Trigonal Nb3Cr2Mo3N8 from first principles

This crystal was built from Nb3V2Mo3N8 (P3m1; itself made from MoN by substitution) by replacing V by Cr.

r2SCAN: meta-GGA DFT (VASP), gave the structure
PBEsol: plane-wave DFT (VASP), relaxed for itself
PET-OMat-S: machine-learned potential, relaxed for itself

Computing times, on virtual CPUs of a shared Intel Xeon server
Method | k-points | One run
r2SCAN (VASP) | 12×12×1 | 5.7 min on 8 CPUs
PBEsol (VASP) | 12×12×1 | 5.6 min on 8 CPUs
LAK (VASP) | 12×12×1 | 61 min on 2 CPUs
PET-OMat-S | n/a | under 1 s on 1 CPU
One run is the wall time to compute the 16-atom cell from scratch, at fixed geometry with those k-points, plus any analysis of its bands, orbitals and charges, which differs between methods.

r2SCAN tends to overstate a metal's moments. The density of states is a broadened average over interpolated bands, and can be 20% or more from the value at the Fermi level itself. The spins were started parallel, and another order may lie lower.

The crystal is trigonal (P3m1). Its primitive cell in POSCAR format:
Nb3Cr2Mo3N8
1.0
0 -2.5116 1.4501
0 2.5116 1.4501
-22.1723 0 0
N Cr Nb Mo
8 2 3 3
Direct
0.6667 0.3333 0.0602
0.3333 0.6667 0.1884
0.6667 0.3333 0.2991
0.3333 0.6667 0.4313
0.6667 0.3333 0.5582
0.3333 0.6667 0.6905
0.6667 0.3333 0.8221
0.3333 0.6667 0.9495
0 0 0.0059
0 0 0.2435
0 0 0.3651
0 0 0.6242
0 0 0.7566
0 0 0.1245
0 0 0.4946
0 0 0.8864

Formation energy (eV/atom): r2SCAN gives −0.798, PBEsol gives −0.850, PET-OMat-S gives −0.656
Spin moment per atom (μB): r2SCAN gives 0.32, PBEsol gives 0.03
Volume per atom (Å³): r2SCAN gives 10.09, PBEsol gives 9.64, PET-OMat-S gives 10.12
Bulk modulus (GPa): PET-OMat-S gives 291
Density of states within 0.4 eV of E_F (states/eV per atom): r2SCAN gives 0.39, PBEsol gives 0.50

It has no band gap in r2SCAN.

At 0 K, PET-OMat-S finds it unstable, with imaginary vibration in a supercell of 64 atoms (down to 127i cm⁻¹).